Tetragonal PbGeC2 from first principles

This crystal was derived from PbSiC2 (P-4m2; itself made from SiC by substitution) by replacing Si by Ge.

The geometry is from PBEsol (GPAW, 550 eV cutoff) under symmetry constraints. Single-point runs followed with G0W0@PBE (VASP). Values from the machine-learned potential PET-OMAD-S follow a separate relaxation.

Computing times, on virtual CPUs of a shared server
Method | k-points | One run
PBEsol (GPAW) | 8×8×6 | 33 s on 2 CPUs
r2SCAN (GPAW) | 8×8×6 | 61 s on 2 CPUs
HSE06+D3(BJ) (VASP) | 5×5×3 | not given
G0W0@PBE (VASP) | 4×4×3 | not given
PET-OMAD-S | n/a | under 1 s on 1 CPU
One run is the wall time to compute the 4-atom cell from scratch, at fixed geometry with those k-points, plus any analysis of its bands, orbitals and charges, which differs between methods.

The G0W0@PBE gap is rough, as its k-mesh is coarse. Spin-orbit coupling is left out of the properties listed below, though the crystal holds Pb. The formation energy's elemental references include diamond-cubic C.

data_PbGeC2
_symmetry_space_group_name_H-M 'P-4m2'
_symmetry_Int_Tables_number 115
_cell_length_a 3.45
_cell_length_b 3.45
_cell_length_c 4.963
_cell_angle_alpha 90
_cell_angle_beta 90
_cell_angle_gamma 90
loop_
_atom_site_label
_atom_site_fract_x
_atom_site_fract_y
_atom_site_fract_z
C1 0 0.5 0.2133
Ge1 0 0 0
Pb1 0.5 0.5 0.5

At 0 K, PBEsol finds no imaginary vibration at the zone centre. In PBEsol it is unstable against its elements.

Property | Method and value
Band gap (eV) | PBEsol gives 0.46, G0W0@PBE gives 0.94
Formation energy (eV/atom) | PBEsol gives 0.990, PET-OMAD-S gives 1.021
Volume per atom (Å³) | PBEsol gives 14.77, PET-OMAD-S gives 14.77
Bulk modulus (GPa) | PBEsol gives 139, PET-OMAD-S gives 133

In PBEsol the gap is direct; the valence edge is mainly C p; the conduction edge is mainly C s and Pb s. The hybrid HSE06+D3(BJ) in the program VASP disagrees on the band gap, giving 1.28 eV. OptB88-vdW in the program VASP disagrees on the band gap, giving 0.13 eV.